Relaxed structures: CsHg2InSe4

In CsHg2InSe4, every Cs atom was replaced by K or Rb. Each began in the structure of CsHg2InSe4, and the atoms and the lattice relaxed within its symmetry.

CsHg2InSe4 (I222), relaxed in r2SCAN (our DFT code):
{"group": "I222", "cell": {"a": 6.902, "b": 8.57, "c": 9.4}, "sites": [["Cs", "2a", 0, 0, 0], ["Hg", "4j", 0, 0.5, 0.1717], ["In", "2c", 0, 0, 0.5], ["Se", "8k", 0.2158, 0.1755, 0.3367]]}

CsHg2InSe4 (I222), relaxed in vdW-DF3-opt2 (Quantum ESPRESSO):
{"group": "I222", "cell": {"a": 6.916, "b": 8.44, "c": 9.129}, "sites": [["Cs", "2a", 0, 0, 0], ["Hg", "4j", 0, 0.5, 0.1773], ["In", "2c", 0, 0, 0.5], ["Se", "8k", 0.2153, 0.1821, 0.3328]]}

CsHg2InSe4 (I222), relaxed in AM05 (VASP):
{"group": "I222", "cell": {"a": 6.86, "b": 8.645, "c": 9.556}, "sites": [["Cs", "2a", 0, 0, 0], ["Hg", "4j", 0, 0.5, 0.1685], ["In", "2c", 0, 0, 0.5], ["Se", "8k", 0.2148, 0.1738, 0.3379]]}

CsHg2InSe4 (I222), relaxed in r2SCAN+rVV10 (our DFT code):
{"group": "I222", "cell": {"a": 6.882, "b": 8.402, "c": 9.122}, "sites": [["Cs", "2a", 0, 0, 0], ["Hg", "4j", 0, 0.5, 0.1753], ["In", "2c", 0, 0, 0.5], ["Se", "8k", 0.216, 0.1804, 0.3343]]}

CsHg2InSe4 (I222), relaxed in LDA (SIESTA):
{"group": "I222", "cell": {"a": 6.934, "b": 7.984, "c": 8.825}, "sites": [["Cs", "2a", 0, 0, 0], ["Hg", "4j", 0, 0.5, 0.1769], ["In", "2c", 0, 0, 0.5], ["Se", "8k", 0.212, 0.193, 0.3308]]}

KHg2InSe4 (I222), relaxed in vdW-DF3-opt2 (Quantum ESPRESSO):
{"group": "I222", "cell": {"a": 6.983, "b": 8.206, "c": 8.496}, "sites": [["Hg", "4j", 0, 0.5, 0.1868], ["In", "2c", 0, 0, 0.5], ["K", "2a", 0, 0, 0], ["Se", "8k", 0.2169, 0.1871, 0.3234]]}

KHg2InSe4 (I222), relaxed in AM05 (VASP):
{"group": "I222", "cell": {"a": 6.909, "b": 8.235, "c": 8.956}, "sites": [["Hg", "4j", 0, 0.5, 0.178], ["In", "2c", 0, 0, 0.5], ["K", "2a", 0, 0, 0], ["Se", "8k", 0.2158, 0.1832, 0.3302]]}

KHg2InSe4 (I222), relaxed in r2SCAN+rVV10 (our DFT code):
{"group": "I222", "cell": {"a": 6.949, "b": 8.105, "c": 8.535}, "sites": [["Hg", "4j", 0, 0.5, 0.1838], ["In", "2c", 0, 0, 0.5], ["K", "2a", 0, 0, 0], ["Se", "8k", 0.2178, 0.1871, 0.3266]]}

KHg2InSe4 (I222), relaxed in LDA (SIESTA) (doubtful: it relaxed to a cell whose proportions differ from the given one's by over 8%):
{"group": "I222", "cell": {"a": 7.011, "b": 7.647, "c": 8.424}, "sites": [["Hg", "4j", 0, 0.5, 0.1813], ["In", "2c", 0, 0, 0.5], ["K", "2a", 0, 0, 0], ["Se", "8k", 0.2149, 0.2036, 0.3302]]}

RbHg2InSe4 (I222), relaxed in PBEsol (our DFT code):
{"group": "I222", "cell": {"a": 6.876, "b": 8.161, "c": 8.888}, "sites": [["Hg", "4j", 0, 0.5, 0.1781], ["In", "2c", 0, 0, 0.5], ["Rb", "2a", 0, 0, 0], ["Se", "8k", 0.216, 0.1857, 0.3298]]}

RbHg2InSe4 (I222), relaxed in vdW-DF3-opt2 (Quantum ESPRESSO):
{"group": "I222", "cell": {"a": 6.96, "b": 8.253, "c": 8.785}, "sites": [["Hg", "4j", 0, 0.5, 0.1821], ["In", "2c", 0, 0, 0.5], ["Rb", "2a", 0, 0, 0], ["Se", "8k", 0.2164, 0.1863, 0.3286]]}

RbHg2InSe4 (I222), relaxed in AM05 (VASP):
{"group": "I222", "cell": {"a": 6.889, "b": 8.369, "c": 9.213}, "sites": [["Hg", "4j", 0, 0.5, 0.1741], ["In", "2c", 0, 0, 0.5], ["Rb", "2a", 0, 0, 0], ["Se", "8k", 0.2153, 0.1799, 0.3336]]}

RbHg2InSe4 (I222), relaxed in r2SCAN+rVV10 (our DFT code):
{"group": "I222", "cell": {"a": 6.926, "b": 8.19, "c": 8.783}, "sites": [["Hg", "4j", 0, 0.5, 0.18], ["In", "2c", 0, 0, 0.5], ["Rb", "2a", 0, 0, 0], ["Se", "8k", 0.2172, 0.1852, 0.3303]]}

RbHg2InSe4 (I222), relaxed in HSE06 (VASP):
{"group": "I222", "cell": {"a": 6.928, "b": 8.415, "c": 9.28}, "sites": [["Hg", "4j", 0, 0.5, 0.1764], ["In", "2c", 0, 0, 0.5], ["Rb", "2a", 0, 0, 0], ["Se", "8k", 0.2155, 0.1776, 0.3353]]}

RbHg2InSe4 (I222), relaxed in LDA (SIESTA):
{"group": "I222", "cell": {"a": 6.985, "b": 7.771, "c": 8.573}, "sites": [["Hg", "4j", 0, 0.5, 0.1797], ["In", "2c", 0, 0, 0.5], ["Rb", "2a", 0, 0, 0], ["Se", "8k", 0.2134, 0.199, 0.3296]]}

RbHg2InSe4 (I222), held on the lattice of CsHg2InSe4, relaxed in r2SCAN (our DFT code):
{"group": "I222", "cell": {"a": 6.903, "b": 8.574, "c": 9.397}, "sites": [["Hg", "4j", 0, 0.5, 0.172], ["In", "2c", 0, 0, 0.5], ["Rb", "2a", 0, 0, 0], ["Se", "8k", 0.2159, 0.1759, 0.3359]]}

RbHg2InSe4 (I222), held on the lattice of CsHg2InSe4, relaxed in PBEsol (our DFT code):
{"group": "I222", "cell": {"a": 6.841, "b": 8.372, "c": 9.197}, "sites": [["Hg", "4j", 0, 0.5, 0.1741], ["In", "2c", 0, 0, 0.5], ["Rb", "2a", 0, 0, 0], ["Se", "8k", 0.2153, 0.181, 0.3327]]}

RbHg2InSe4 (I222), held on the lattice of CsHg2InSe4, relaxed in vdW-DF3-opt2 (Quantum ESPRESSO):
{"group": "I222", "cell": {"a": 6.917, "b": 8.443, "c": 9.126}, "sites": [["Hg", "4j", 0, 0.5, 0.1778], ["In", "2c", 0, 0, 0.5], ["Rb", "2a", 0, 0, 0], ["Se", "8k", 0.2152, 0.1821, 0.3314]]}

RbHg2InSe4 (I222), held on the lattice of CsHg2InSe4, relaxed in AM05 (VASP):
{"group": "I222", "cell": {"a": 6.861, "b": 8.649, "c": 9.557}, "sites": [["Hg", "4j", 0, 0.5, 0.1688], ["In", "2c", 0, 0, 0.5], ["Rb", "2a", 0, 0, 0], ["Se", "8k", 0.2149, 0.1741, 0.3375]]}

RbHg2InSe4 (I222), held on the lattice of CsHg2InSe4, relaxed in r2SCAN+rVV10 (our DFT code):
{"group": "I222", "cell": {"a": 6.881, "b": 8.403, "c": 9.122}, "sites": [["Hg", "4j", 0, 0.5, 0.1757], ["In", "2c", 0, 0, 0.5], ["Rb", "2a", 0, 0, 0], ["Se", "8k", 0.2161, 0.1807, 0.3332]]}

RbHg2InSe4 (I222), held on the lattice of CsHg2InSe4, relaxed in HSE06 (VASP):
{"group": "I222", "cell": {"a": 6.9, "b": 8.678, "c": 9.621}, "sites": [["Hg", "4j", 0, 0.5, 0.1713], ["In", "2c", 0, 0, 0.5], ["Rb", "2a", 0, 0, 0], ["Se", "8k", 0.215, 0.1724, 0.3389]]}

RbHg2InSe4 (I222), held on the lattice of CsHg2InSe4, relaxed in LDA (SIESTA):
{"group": "I222", "cell": {"a": 6.934, "b": 7.985, "c": 8.825}, "sites": [["Hg", "4j", 0, 0.5, 0.1772], ["In", "2c", 0, 0, 0.5], ["Rb", "2a", 0, 0, 0], ["Se", "8k", 0.2129, 0.1941, 0.3307]]}
